Relaxed structures: LiSr2SiO4F

In LiSr2SiO4F, one Si atom in 4 was replaced by Ga or Sn. All runs used one cell of 36 atoms, in which the atoms and the lattice relaxed.

LiSr2SiO4F (P21/m), relaxed in PBEsol:
{"group": "P2_1/m", "cell": {"a": 6.509, "b": 5.386, "c": 6.91, "beta": 112.44}, "sites": [["F", "2a", 0, 0, 0], ["Li", "2e", 0.146, 0.25, 0.8803], ["O", "2e", 0.3422, 0.75, 0.4284], ["O", "2e", 0.4017, 0.25, 0.1546], ["O", "4f", 0.2212, 0.5054, 0.7099], ["Si", "2e", 0.3455, 0.75, 0.6642], ["Sr", "2e", 0.1609, 0.25, 0.3742], ["Sr", "2e", 0.3641, 0.75, 0.0988]]}

LiSr2SiO4F (P21/m), relaxed in r2SCAN:
{"group": "P2_1/m", "cell": {"a": 6.548, "b": 5.402, "c": 6.936, "beta": 112.52}, "sites": [["F", "2a", 0, 0, 0], ["Li", "2e", 0.148, 0.25, 0.8813], ["O", "2e", 0.3399, 0.75, 0.4307], ["O", "2e", 0.4033, 0.25, 0.1563], ["O", "4f", 0.2233, 0.5069, 0.7115], ["Si", "2e", 0.3454, 0.75, 0.6653], ["Sr", "2e", 0.1601, 0.25, 0.3731], ["Sr", "2e", 0.3645, 0.75, 0.1004]]}

Ga substituting for Si in LiSr2SiO4F (P21/m), 1 in 4, spin-polarized, relaxed in PBEsol:
36
Lattice="-3.9821 0.013 -6.4887 6.5858 5.3189 0.0189 6.6003 -5.3365 0.0318" pbc="T T T"
F 2.604 -2.713 -6.456
F 2.545 -0.009 -6.361
Sr -1.903 1.372 -5.874
Li 1.356 -3.977 -5.807
Li 1.334 1.324 -5.8
Sr 4.685 1.27 -5.848
O 4.753 -1.362 -5.512
O 4.81 3.961 -5.433
O 0.622 2.73 -4.715
O 0.398 -2.604 -4.611
O 0.314 0.003 -4.578
O 7.117 0.061 -4.641
Si -0.615 -1.331 -4.289
Ga 5.969 -1.332 -4.17
Sr 2.618 -1.292 -4.096
Sr 2.693 4.081 -4.001
O 3.814 -4.026 -3.658
O 3.856 1.171 -3.639
O 5.39 3.933 -2.764
O 5.789 -1.374 -2.402
Sr 6.491 1.302 -2.366
Sr 6.532 -3.956 -2.347
Si 3.168 1.315 -2.171
Si 9.764 1.352 -2.143
O 2.325 -2.6 -1.912
O 2.149 0.07 -1.875
O 2.291 2.678 -1.945
O 8.75 0.098 -1.843
O 4.296 1.292 -0.97
O 10.915 1.297 -0.967
Li 7.756 -1.343 -0.853
Li 1.272 -1.339 -0.796
Sr 4.381 -1.35 -0.602
Sr 11.019 -1.361 -0.563
F 6.647 2.586 -0.168
F 0.005 -0.022 -0.055

Sn substituting for Si in LiSr2SiO4F (P21/m), 1 in 4, relaxed in PBEsol:
36
Lattice="-4.1507 0 -6.4633 6.6943 5.4547 0.1335 6.6943 -5.4547 0.1335" pbc="T T T"
F 2.581 -5.411 -6.258
F 2.581 2.683 -6.258
F 2.516 -2.809 -6.239
F 2.516 0.082 -6.239
Sr -1.938 1.241 -5.705
Li 1.169 1.383 -5.693
O 4.653 -1.364 -5.605
Li 7.864 1.345 -5.559
Sr 4.757 1.487 -5.571
O 4.67 4.091 -4.782
O 0.231 -0.058 -4.58
O 0.219 2.62 -4.642
O 6.913 0.107 -4.509
O 6.926 2.785 -4.446
Sr 2.265 4.091 -4.202
Si -0.628 -1.364 -4.068
Sr 2.458 -1.364 -4.121
Sn 5.718 -1.364 -3.953
O 4.109 -3.279 -3.438
O 4.109 0.552 -3.438
O 2.521 2.575 -2.284
O 6.008 4.091 -2.308
Sr 6.725 -4.046 -2.206
O 9.216 0.152 -2.151
Sr 6.725 1.319 -2.206
Si 3.3 1.152 -2.129
O 6.178 -1.364 -2.049
Si 9.994 1.576 -1.995
O 2.188 0.031 -1.691
O 8.882 2.696 -1.558
O 4.37 -4.034 -0.897
O 4.37 1.307 -0.897
Li 7.616 4.091 -0.911
Li 7.594 -1.364 -0.636
Sr 10.883 -1.364 -0.61
Sr 4.415 -1.364 -0.493

Sn substituting for Si in LiSr2SiO4F (P21/m), 1 in 4, relaxed in r2SCAN:
36
Lattice="-4.1628 0 -6.4833 6.7192 5.4776 0.1304 6.7192 -5.4776 0.1304" pbc="T T T"
F 2.581 -5.44 -6.299
F 2.524 -2.826 -6.259
F 2.524 0.087 -6.259
F 2.581 2.702 -6.299
Sr -1.95 1.252 -5.721
Li 1.161 1.387 -5.714
O 4.67 -1.369 -5.613
Li 7.881 1.352 -5.584
Sr 4.769 1.487 -5.591
O 4.698 4.108 -4.793
O 0.212 2.639 -4.673
O 0.226 -0.067 -4.597
O 6.931 0.099 -4.542
O 6.946 2.806 -4.466
Sr 2.281 4.108 -4.213
Si -0.626 -1.369 -4.088
Sr 2.464 -1.369 -4.122
Sn 5.747 -1.369 -3.974
O 4.132 -3.29 -3.431
O 4.132 0.552 -3.431
O 2.544 2.566 -2.301
O 6.039 4.108 -2.338
Sr 6.749 -4.068 -2.214
O 9.263 0.173 -2.171
Sr 6.749 1.329 -2.214
O 6.215 -1.369 -2.076
Si 3.319 1.151 -2.133
Si 10.038 1.588 -2.003
O 2.21 0.035 -1.698
O 8.93 2.704 -1.568
O 4.379 -4.047 -0.904
O 4.379 1.309 -0.904
Li 7.656 4.108 -0.92
Li 7.612 -1.369 -0.621
Sr 10.95 -1.369 -0.605
Sr 4.437 -1.369 -0.502
